Y2Fe3Co4B3 (P6/mmm)

The starting structure is that of Y2Co7B3 (P6/mmm), with the Co on one of its sites replaced by Fe.

Method
VASP relaxed the atoms and the lattice in PBE, with PBE PAW potentials (B, Fe_pv, Co, Y_sv), a 520 eV cutoff, Gaussian smearing of 0.1 eV and 6×6×2 k-points along the computed cell's own vectors. The spins are collinear and spin–orbit coupling is left out, so no moment has an orbital part. An atom's moment is the part within a sphere round it, so the atoms' moments needn't add up to the cell's. In a test, such moments on V to Ni lay typically 0.2 to 0.4 μB from measured ordered moments. In a test, a search of spin orders like the one below ended with antiparallel spins for three in four known antiferromagnets, and with parallel ones for seven in eight ferromagnets.

Computing times, on virtual CPUs of a shared Intel Xeon server
Method | k-points | Work | Runs | Total CPU time
PBE (VASP) | 6×6×2 | 1 cell of 24 atoms, relaxed | 5 | 9.2 h
A total includes any relaxation, mostly from another method's geometry, and further runs for band edges, spin states, other properties or references, whose cells and meshes can differ.

The PBE formation energy is against the pure elements, each relaxed by the same method, and has no fitted corrections. In a test on known compounds, such values lay typically 0.05 eV per atom from measured enthalpies, and over 0.18 in one case of ten. It doesn't show whether the crystal is stable against other compounds.

Results
Net spin moment of the 24-atom cell: PBE gives 13.93 μB
Formation energy: PBE gives −0.334 eV/atom
Volume: PBE gives 11.80 Å³ per atom

In PBE the state given has parallel spins, and no gap or one of under 0.1 eV. Its spins started with sizes of 3 μB on Fe and 2.5 μB on Co. The crystal was first relaxed from a start with parallel spins, and two other patterns of signs were then tried at that geometry. The first state is the one given. The nearest other had antiparallel spins that don't cancel, with a net moment of 7.99 μB for this cell, and lay 8 meV per atom of Co or Fe above it. So small a difference leaves the true order open. The relaxation kept the symmetry of the atoms and their starting spins. Any distortions of under 0.02 Å were then averaged out.

Structure
The crystal is hexagonal, P6/mmm (No. 191), with a = 5.032 Å, c = 12.914 Å. These and the sites are of the conventional cell, and the computed one has 24 atoms.

Element | Site | Position | Spin moment in PBE (μB)
B | 2d | 1/3, 2/3, 1/2 | −0.08
B | 4h | 1/3, 2/3, 0.2639 | −0.06
Fe | 6i | 0, 1/2, 0.3813 | 1.35
Co | 2c | 1/3, 2/3, 0 | 1.64
Co | 6i | 0, 1/2, 0.1521 | 0.72
Y | 1a | 0, 0, 0 | −0.18
Y | 1b | 0, 0, 1/2 | −0.26
Y | 2e | 0, 0, 0.2569 | −0.22